Relaxed structures: Na2LiNiH6

Hydrostatic pressure was applied to Na2LiNiH6. The atoms and the lattice relaxed at each pressure.

Na2LiNiH6 (Fm-3m), relaxed in r2SCAN (VASP):
{"group": "Fm-3m", "cell": {"a": 7.027}, "sites": [["H", "24e", 0, 0, 0.2767], ["Li", "4a", 0, 0, 0], ["Na", "8c", 0.25, 0.25, 0.25], ["Ni", "4b", 0, 0, 0.5]]}

Na2LiNiH6 (Fm-3m), at 3 GPa, relaxed in r2SCAN (VASP) (doubtful):
{"group": "Fm-3m", "cell": {"a": 6.894}, "sites": [["H", "24e", 0, 0, 0.2738], ["Li", "4a", 0, 0, 0], ["Na", "8c", 0.25, 0.25, 0.25], ["Ni", "4b", 0, 0, 0.5]]}

Na2LiNiH6 (Fm-3m), at 3 GPa, relaxed in PBEsol (GPAW):
{"group": "Fm-3m", "cell": {"a": 6.908}, "sites": [["H", "24e", 0, 0, 0.2741], ["Li", "4a", 0, 0, 0], ["Na", "8c", 0.25, 0.25, 0.25], ["Ni", "4b", 0, 0, 0.5]]}

Na2LiNiH6 (Fm-3m), at 6 GPa, relaxed in r2SCAN (VASP):
{"group": "Fm-3m", "cell": {"a": 6.779}, "sites": [["H", "24e", 0, 0, 0.2714], ["Li", "4a", 0, 0, 0], ["Na", "8c", 0.25, 0.25, 0.25], ["Ni", "4b", 0, 0, 0.5]]}

Na2LiNiH6 (Fm-3m), at 6 GPa, relaxed in PBEsol (GPAW):
{"group": "Fm-3m", "cell": {"a": 6.791}, "sites": [["H", "24e", 0, 0, 0.2715], ["Li", "4a", 0, 0, 0], ["Na", "8c", 0.25, 0.25, 0.25], ["Ni", "4b", 0, 0, 0.5]]}

Na2LiNiH6 (Fm-3m), at 9 GPa, relaxed in r2SCAN (VASP):
{"group": "Fm-3m", "cell": {"a": 6.683}, "sites": [["H", "24e", 0, 0, 0.2694], ["Li", "4a", 0, 0, 0], ["Na", "8c", 0.25, 0.25, 0.25], ["Ni", "4b", 0, 0, 0.5]]}

Na2LiNiH6 (Fm-3m), at 9 GPa, relaxed in PBEsol (GPAW):
{"group": "Fm-3m", "cell": {"a": 6.695}, "sites": [["H", "24e", 0, 0, 0.2694], ["Li", "4a", 0, 0, 0], ["Na", "8c", 0.25, 0.25, 0.25], ["Ni", "4b", 0, 0, 0.5]]}
